Relaxed structures: Hf2InN

In Hf2InN, every In atom was replaced by Al, Sc or Bi. Each began in the structure of Hf2InN, and the atoms and the lattice relaxed within its symmetry.

Hf2InN (R3m), relaxed in r2SCAN (VASP):
{"group": "R3m", "cell": {"a": 3.222, "c": 22.261}, "sites": [["Hf", "3a", 0, 0, 0.0002], ["Hf", "3a", 0, 0, 0.2212], ["In", "3a", 0, 0, 0.4436], ["N", "3a", 0, 0, 0.6118]]}

Hf2InN (R3m), relaxed in PBEsol (VASP):
{"group": "R3m", "cell": {"a": 3.202, "c": 22.131}, "sites": [["Hf", "3a", 0, 0, 0.7786], ["Hf", "3a", 0, 0, 0.9998], ["In", "3a", 0, 0, 0.5562], ["N", "3a", 0, 0, 0.3885]]}

Hf2InN (R3m), relaxed in vdW-DF2 (VASP):
{"group": "R3m", "cell": {"a": 3.303, "c": 22.86}, "sites": [["Hf", "3a", 0, 0, 0.7791], ["Hf", "3a", 0, 0, 0.9997], ["In", "3a", 0, 0, 0.5565], ["N", "3a", 0, 0, 0.3879]]}

Hf2AlN (R3m), relaxed in PBEsol (VASP):
{"group": "R3m", "cell": {"a": 3.152, "c": 21.464}, "sites": [["Al", "3a", 0, 0, 0.5565], ["Hf", "3a", 0, 0, 0.7816], ["Hf", "3a", 0, 0, 0.9968], ["N", "3a", 0, 0, 0.3883]]}

Hf2AlN (R3m), relaxed in vdW-DF2 (VASP):
{"group": "R3m", "cell": {"a": 3.239, "c": 21.877}, "sites": [["Al", "3a", 0, 0, 0.5568], ["Hf", "3a", 0, 0, 0.7832], ["Hf", "3a", 0, 0, 0.9955], ["N", "3a", 0, 0, 0.3878]]}

Hf2ScN (R3m), relaxed in PBEsol (VASP):
{"group": "R3m", "cell": {"a": 3.202, "c": 23.239}, "sites": [["Hf", "3a", 0, 0, 0.2237], ["Hf", "3a", 0, 0, 0.9976], ["N", "3a", 0, 0, 0.6113], ["Sc", "3a", 0, 0, 0.4441]]}

Hf2ScN (R3m), relaxed in vdW-DF2 (VASP):
{"group": "R3m", "cell": {"a": 3.279, "c": 23.793}, "sites": [["Hf", "3a", 0, 0, 0.0007], ["Hf", "3a", 0, 0, 0.7775], ["N", "3a", 0, 0, 0.3887], ["Sc", "3a", 0, 0, 0.5563]]}

Hf2BiN (R3m), relaxed in PBEsol (VASP):
{"group": "R3m", "cell": {"a": 3.429, "c": 20.199}, "sites": [["Bi", "3a", 0, 0, 0.5561], ["Hf", "3a", 0, 0, 0.0017], ["Hf", "3a", 0, 0, 0.7777], ["N", "3a", 0, 0, 0.3878]]}

Hf2BiN (R3m), relaxed in vdW-DF2 (VASP):
{"group": "R3m", "cell": {"a": 3.585, "c": 20.683}, "sites": [["Bi", "3a", 0, 0, 0.5563], ["Hf", "3a", 0, 0, 0.0028], ["Hf", "3a", 0, 0, 0.7776], ["N", "3a", 0, 0, 0.3864]]}

Hf2AlN (R3m), held on the lattice of Hf2InN, relaxed in r2SCAN (VASP):
{"group": "R3m", "cell": {"a": 3.222, "c": 22.262}, "sites": [["Al", "3a", 0, 0, 0.5568], ["Hf", "3a", 0, 0, 0.7808], ["Hf", "3a", 0, 0, 0.9977], ["N", "3a", 0, 0, 0.3879]]}

Hf2AlN (R3m), held on the lattice of Hf2InN, relaxed in PBEsol (VASP):
{"group": "R3m", "cell": {"a": 3.202, "c": 22.13}, "sites": [["Al", "3a", 0, 0, 0.4434], ["Hf", "3a", 0, 0, 0.002], ["Hf", "3a", 0, 0, 0.2197], ["N", "3a", 0, 0, 0.6117]]}

Hf2AlN (R3m), held on the lattice of Hf2InN, relaxed in vdW-DF2 (VASP):
{"group": "R3m", "cell": {"a": 3.303, "c": 22.861}, "sites": [["Al", "3a", 0, 0, 0.5571], ["Hf", "3a", 0, 0, 0.7816], ["Hf", "3a", 0, 0, 0.9971], ["N", "3a", 0, 0, 0.3874]]}
